Relaxed structures: Cs6CoZnCl10

A uniaxial stress strained Cs6CoZnCl10 along [110]. Positive strain is tensile. The atoms and the rest of the lattice relaxed, so that the only stress is the imposed one.

Cs6CoZnCl10 (I-42m), -0.8% uniaxial strain along [110], spin-polarized, relaxed in PBEsol (VASP):
{"group": "Fmm2", "cell": {"a": 12.802, "b": 12.905, "c": 14.345}, "sites": [["Cl", "8b", 0.25, 0.25, 0.25], ["Cl", "8c", 0, 0.1386, 0.5919], ["Cl", "8c", 0, 0.141, 0.9071], ["Cl", "8d", 0.1393, 0, 0.4079], ["Cl", "8d", 0.1417, 0, 0.093], ["Co", "4a", 0, 0, 0.5001], ["Cs", "8b", 0.25, 0.25, 0.5], ["Cs", "8c", 0, 0.1635, 0.2495], ["Cs", "8d", 0.1634, 0, 0.7505], ["Zn", "4a", 0, 0, 0.9999]]}

Cs6CoZnCl10 (I-42m), -1.6% uniaxial strain along [110], spin-polarized, relaxed in PBEsol (VASP):
{"group": "Fmm2", "cell": {"a": 12.699, "b": 12.907, "c": 14.403}, "sites": [["Cl", "8b", 0.25, 0.25, 0.25], ["Cl", "8c", 0, 0.1386, 0.5917], ["Cl", "8c", 0, 0.141, 0.9073], ["Cl", "8d", 0.14, 0, 0.408], ["Cl", "8d", 0.1425, 0, 0.0929], ["Co", "4a", 0, 0, 0.5002], ["Cs", "8b", 0.25, 0.25, 0], ["Cs", "8c", 0, 0.1631, 0.2495], ["Cs", "8d", 0.163, 0, 0.7505], ["Zn", "4a", 0, 0, 0.9997]]}

Cs6CoZnCl10 (I-42m), -2.4% uniaxial strain along [110], spin-polarized, relaxed in PBEsol (VASP):
{"group": "Fmm2", "cell": {"a": 12.596, "b": 12.909, "c": 14.462}, "sites": [["Cl", "8b", 0.25, 0.25, 0.2501], ["Cl", "8c", 0, 0.1386, 0.5916], ["Cl", "8c", 0, 0.141, 0.9075], ["Cl", "8d", 0.1407, 0, 0.4081], ["Cl", "8d", 0.1433, 0, 0.0927], ["Co", "4a", 0, 0, 0.5004], ["Cs", "8b", 0.25, 0.25, 0.0001], ["Cs", "8c", 0, 0.1626, 0.2495], ["Cs", "8d", 0.1626, 0, 0.7505], ["Zn", "4a", 0, 0, 0.9995]]}

Cs6CoZnCl10 (I-42m), -2.4% uniaxial strain along [110], other dimensions held, spin-polarized, relaxed in PBEsol (VASP):
{"group": "Fmm2", "cell": {"a": 12.596, "b": 12.906, "c": 14.289}, "sites": [["Cl", "8b", 0.25, 0.25, 0.2501], ["Cl", "8c", 0, 0.1392, 0.5917], ["Cl", "8c", 0, 0.1416, 0.9073], ["Cl", "8d", 0.1412, 0, 0.408], ["Cl", "8d", 0.1437, 0, 0.0929], ["Co", "4a", 0, 0, 0.5005], ["Cs", "8b", 0.25, 0.25, 0.0001], ["Cs", "8c", 0, 0.1622, 0.2495], ["Cs", "8d", 0.162, 0, 0.7505], ["Zn", "4a", 0, 0, 0.9995]]}
